Relaxed structures: Au3Cu5

Hydrostatic pressure was applied to Au3Cu5. The atoms and the lattice relaxed at each pressure.

Au3Cu5 (Cmmm), relaxed in BEEF-vdW (VASP):
{"group": "Cmmm", "cell": {"a": 7.645, "b": 7.892, "c": 3.916}, "sites": [["Au", "2b", 0, 0.5, 0], ["Au", "4j", 0, 0.2353, 0.5], ["Cu", "2a", 0, 0, 0], ["Cu", "4e", 0.25, 0.25, 0], ["Cu", "4h", 0.2492, 0.5, 0.5]]}

Au3Cu5 (Cmmm), at 3 GPa, relaxed in r2SCAN (our DFT code):
{"group": "Cmmm", "cell": {"a": 7.426, "b": 7.677, "c": 3.812}, "sites": [["Au", "2b", 0, 0.5, 0], ["Au", "4j", 0, 0.235, 0.5], ["Cu", "2a", 0, 0, 0], ["Cu", "4e", 0.25, 0.25, 0], ["Cu", "4h", 0.2491, 0.5, 0.5]]}

Au3Cu5 (Cmmm), at 3 GPa, relaxed in PBEsol (our DFT code):
{"group": "Cmmm", "cell": {"a": 7.391, "b": 7.623, "c": 3.785}, "sites": [["Au", "2b", 0, 0.5, 0], ["Au", "4j", 0, 0.2359, 0.5], ["Cu", "2a", 0, 0, 0], ["Cu", "4e", 0.25, 0.25, 0], ["Cu", "4h", 0.2493, 0.5, 0.5]]}

Au3Cu5 (Cmmm), at 3 GPa, relaxed in BEEF-vdW (VASP):
{"group": "Cmmm", "cell": {"a": 7.582, "b": 7.832, "c": 3.885}, "sites": [["Au", "2b", 0, 0.5, 0], ["Au", "4j", 0, 0.2354, 0.5], ["Cu", "2a", 0, 0, 0], ["Cu", "4e", 0.25, 0.25, 0], ["Cu", "4h", 0.2492, 0.5, 0.5]]}

Au3Cu5 (Cmmm), at 3 GPa, relaxed in r2SCAN+SOC (our DFT code):
{"group": "Cmmm", "cell": {"a": 7.43, "b": 7.654, "c": 3.802}, "sites": [["Au", "2b", 0, 0.5, 0], ["Au", "4j", 0, 0.2355, 0.5], ["Cu", "2a", 0, 0, 0], ["Cu", "4e", 0.25, 0.25, 0], ["Cu", "4h", 0.2493, 0.5, 0.5]]}

Au3Cu5 (Cmmm), at 6 GPa, relaxed in r2SCAN (our DFT code):
{"group": "Cmmm", "cell": {"a": 7.382, "b": 7.637, "c": 3.792}, "sites": [["Au", "2b", 0, 0.5, 0], ["Au", "4j", 0, 0.2351, 0.5], ["Cu", "2a", 0, 0, 0], ["Cu", "4e", 0.25, 0.25, 0], ["Cu", "4h", 0.2491, 0.5, 0.5]]}

Au3Cu5 (Cmmm), at 6 GPa, relaxed in PBEsol (our DFT code):
{"group": "Cmmm", "cell": {"a": 7.348, "b": 7.588, "c": 3.767}, "sites": [["Au", "2b", 0, 0.5, 0], ["Au", "4j", 0, 0.2359, 0.5], ["Cu", "2a", 0, 0, 0], ["Cu", "4e", 0.25, 0.25, 0], ["Cu", "4h", 0.2494, 0.5, 0.5]]}

Au3Cu5 (Cmmm), at 6 GPa, relaxed in BEEF-vdW (VASP):
{"group": "Cmmm", "cell": {"a": 7.526, "b": 7.779, "c": 3.858}, "sites": [["Au", "2b", 0, 0.5, 0], ["Au", "4j", 0, 0.2355, 0.5], ["Cu", "2a", 0, 0, 0], ["Cu", "4e", 0.25, 0.25, 0], ["Cu", "4h", 0.2493, 0.5, 0.5]]}

Au3Cu5 (Cmmm), at 6 GPa, relaxed in r2SCAN+SOC (our DFT code):
{"group": "Cmmm", "cell": {"a": 7.385, "b": 7.615, "c": 3.783}, "sites": [["Au", "2b", 0, 0.5, 0], ["Au", "4j", 0, 0.2356, 0.5], ["Cu", "2a", 0, 0, 0], ["Cu", "4e", 0.25, 0.25, 0], ["Cu", "4h", 0.2493, 0.5, 0.5]]}

Au3Cu5 (Cmmm), at 9 GPa, relaxed in r2SCAN (our DFT code):
{"group": "Cmmm", "cell": {"a": 7.341, "b": 7.6, "c": 3.774}, "sites": [["Au", "2b", 0, 0.5, 0], ["Au", "4j", 0, 0.2352, 0.5], ["Cu", "2a", 0, 0, 0], ["Cu", "4e", 0.25, 0.25, 0], ["Cu", "4h", 0.2491, 0.5, 0.5]]}

Au3Cu5 (Cmmm), at 9 GPa, relaxed in PBEsol (our DFT code):
{"group": "Cmmm", "cell": {"a": 7.308, "b": 7.556, "c": 3.749}, "sites": [["Au", "2b", 0, 0.5, 0], ["Au", "4j", 0, 0.236, 0.5], ["Cu", "2a", 0, 0, 0], ["Cu", "4e", 0.25, 0.25, 0], ["Cu", "4h", 0.2494, 0.5, 0.5]]}

Au3Cu5 (Cmmm), at 9 GPa, relaxed in BEEF-vdW (VASP):
{"group": "Cmmm", "cell": {"a": 7.477, "b": 7.732, "c": 3.835}, "sites": [["Au", "2b", 0, 0.5, 0], ["Au", "4j", 0, 0.2356, 0.5], ["Cu", "2a", 0, 0, 0], ["Cu", "4e", 0.25, 0.25, 0], ["Cu", "4h", 0.2493, 0.5, 0.5]]}

Au3Cu5 (Cmmm), at 9 GPa, relaxed in r2SCAN+SOC (our DFT code):
{"group": "Cmmm", "cell": {"a": 7.343, "b": 7.58, "c": 3.766}, "sites": [["Au", "2b", 0, 0.5, 0], ["Au", "4j", 0, 0.2356, 0.5], ["Cu", "2a", 0, 0, 0], ["Cu", "4e", 0.25, 0.25, 0], ["Cu", "4h", 0.2493, 0.5, 0.5]]}

Au3Cu5 (Cmmm), at 12 GPa, relaxed in r2SCAN (our DFT code):
{"group": "Cmmm", "cell": {"a": 7.302, "b": 7.567, "c": 3.757}, "sites": [["Au", "2b", 0, 0.5, 0], ["Au", "4j", 0, 0.2353, 0.5], ["Cu", "2a", 0, 0, 0], ["Cu", "4e", 0.25, 0.25, 0], ["Cu", "4h", 0.2492, 0.5, 0.5]]}

Au3Cu5 (Cmmm), at 12 GPa, relaxed in PBEsol (our DFT code):
{"group": "Cmmm", "cell": {"a": 7.27, "b": 7.527, "c": 3.733}, "sites": [["Au", "2b", 0, 0.5, 0], ["Au", "4j", 0, 0.236, 0.5], ["Cu", "2a", 0, 0, 0], ["Cu", "4e", 0.25, 0.25, 0], ["Cu", "4h", 0.2495, 0.5, 0.5]]}

Au3Cu5 (Cmmm), at 12 GPa, relaxed in BEEF-vdW (VASP):
{"group": "Cmmm", "cell": {"a": 7.431, "b": 7.688, "c": 3.813}, "sites": [["Au", "2b", 0, 0.5, 0], ["Au", "4j", 0, 0.2357, 0.5], ["Cu", "2a", 0, 0, 0], ["Cu", "4e", 0.25, 0.25, 0], ["Cu", "4h", 0.2493, 0.5, 0.5]]}

Au3Cu5 (Cmmm), at 12 GPa, relaxed in r2SCAN+SOC (our DFT code):
{"group": "Cmmm", "cell": {"a": 7.305, "b": 7.548, "c": 3.749}, "sites": [["Au", "2b", 0, 0.5, 0], ["Au", "4j", 0, 0.2357, 0.5], ["Cu", "2a", 0, 0, 0], ["Cu", "4e", 0.25, 0.25, 0], ["Cu", "4h", 0.2493, 0.5, 0.5]]}

Au3Cu5 (Cmmm), at 12 GPa, relaxed in HSE06 (our DFT code):
{"group": "Cmmm", "cell": {"a": 7.379, "b": 7.628, "c": 3.746}, "sites": [["Au", "2b", 0, 0.5, 0], ["Au", "4j", 0, 0.2364, 0.5], ["Cu", "2a", 0, 0, 0], ["Cu", "4e", 0.25, 0.25, 0], ["Cu", "4h", 0.2497, 0.5, 0.5]]}
